Relaxed structures: PdSi3P4

In PdSi3P4, one Si atom in 12 (site 2 of 2) was replaced by B, Ge or Bi. All runs used one cell of 32 atoms, in which the atoms and the lattice relaxed.

B substituting for Si (site 2 of 2) in PdSi3P4 (I-42m), 1 in 12, relaxed in r2SCAN (VASP):
{"group": "I-4", "cell": {"a": 7.335, "c": 21.113}, "sites": [["B", "2a", 0, 0, 0], ["P", "8g", 0.0016, 0.7524, 0.8123], ["P", "8g", 0.0029, 0.2507, 0.5634], ["P", "8g", 0.0038, 0.2284, 0.0558], ["P", "8g", 0.0102, 0.7463, 0.3145], ["Pd", "8g", 0.242, 0.7472, 0.1238], ["Si", "2b", 0, 0, 0.5], ["Si", "2c", 0, 0.5, 0.25], ["Si", "2d", 0, 0.5, 0.75], ["Si", "4e", 0, 0, 0.2524], ["Si", "4f", 0, 0.5, 0.0007], ["Si", "8g", 0.2419, 0.2431, 0.1225]]}

B substituting for Si (site 2 of 2) in PdSi3P4 (I-42m), 1 in 12, relaxed in PBEsol (VASP):
{"group": "I-4", "cell": {"a": 7.32, "c": 21.091}, "sites": [["B", "2a", 0, 0, 0], ["P", "8g", 0.0006, 0.2508, 0.564], ["P", "8g", 0.0009, 0.2473, 0.8127], ["P", "8g", 0.0034, 0.2268, 0.0553], ["P", "8g", 0.0103, 0.7459, 0.3149], ["Pd", "8g", 0.2396, 0.7459, 0.1236], ["Si", "2b", 0, 0, 0.5], ["Si", "2c", 0, 0.5, 0.25], ["Si", "2d", 0, 0.5, 0.75], ["Si", "4e", 0, 0, 0.2526], ["Si", "4f", 0, 0.5, 0.0007], ["Si", "8g", 0.2418, 0.242, 0.1222]]}

Ge substituting for Si (site 2 of 2) in PdSi3P4 (I-42m), 1 in 12, relaxed in r2SCAN (VASP):
{"group": "I-4", "cell": {"a": 7.462, "c": 21.07}, "sites": [["Ge", "2a", 0, 0, 0], ["P", "8g", 0.0024, 0.2564, 0.0655], ["P", "8g", 0.0052, 0.7489, 0.8134], ["P", "8g", 0.0053, 0.7518, 0.3119], ["P", "8g", 0.0066, 0.2502, 0.5623], ["Pd", "8g", 0.2456, 0.7518, 0.6257], ["Si", "2b", 0, 0, 0.5], ["Si", "2c", 0, 0.5, 0.25], ["Si", "2d", 0, 0.5, 0.75], ["Si", "4e", 0, 0, 0.2488], ["Si", "4f", 0, 0.5, 0.0008], ["Si", "8g", 0.2484, 0.7508, 0.3747]]}

Ge substituting for Si (site 2 of 2) in PdSi3P4 (I-42m), 1 in 12, relaxed in PBEsol (VASP):
{"group": "I-4", "cell": {"a": 7.457, "c": 21.03}, "sites": [["Ge", "2a", 0, 0, 0], ["P", "8g", 0.0005, 0.2563, 0.0659], ["P", "8g", 0.0037, 0.7488, 0.8138], ["P", "8g", 0.0043, 0.7518, 0.3122], ["P", "8g", 0.0061, 0.2502, 0.5625], ["Pd", "8g", 0.2446, 0.7521, 0.6257], ["Si", "2b", 0, 0, 0.5], ["Si", "2c", 0, 0.5, 0.25], ["Si", "2d", 0, 0.5, 0.75], ["Si", "4e", 0, 0, 0.2487], ["Si", "4f", 0, 0.5, 0.0009], ["Si", "8g", 0.2486, 0.7505, 0.3747]]}

Bi substituting for Si (site 2 of 2) in PdSi3P4 (I-42m), 1 in 12, relaxed in r2SCAN (VASP):
{"group": "I-4", "cell": {"a": 7.547, "c": 21.151}, "sites": [["Bi", "2a", 0, 0, 0], ["P", "8g", 0.0002, 0.7582, 0.309], ["P", "8g", 0.0013, 0.7163, 0.0747], ["P", "8g", 0.0102, 0.7456, 0.8148], ["P", "8g", 0.0112, 0.2503, 0.5609], ["Pd", "8g", 0.2329, 0.7497, 0.6275], ["Si", "2b", 0, 0, 0.5], ["Si", "2c", 0, 0.5, 0.25], ["Si", "2d", 0, 0.5, 0.75], ["Si", "4e", 0, 0, 0.2446], ["Si", "4f", 0, 0.5, 0.0031], ["Si", "8g", 0.2386, 0.7547, 0.3729]]}

Bi substituting for Si (site 2 of 2) in PdSi3P4 (I-42m), 1 in 12, relaxed in PBEsol (VASP):
{"group": "I-4", "cell": {"a": 7.534, "c": 21.111}, "sites": [["Bi", "2a", 0, 0, 0], ["P", "8g", 0.0015, 0.2418, 0.3092], ["P", "8g", 0.0047, 0.7162, 0.0753], ["P", "8g", 0.0092, 0.7452, 0.8152], ["P", "8g", 0.012, 0.2504, 0.5609], ["Pd", "8g", 0.2299, 0.7497, 0.6275], ["Si", "2b", 0, 0, 0.5], ["Si", "2c", 0, 0.5, 0.25], ["Si", "2d", 0, 0.5, 0.75], ["Si", "4e", 0, 0, 0.2443], ["Si", "4f", 0, 0.5, 0.003], ["Si", "8g", 0.2383, 0.7534, 0.3728]]}
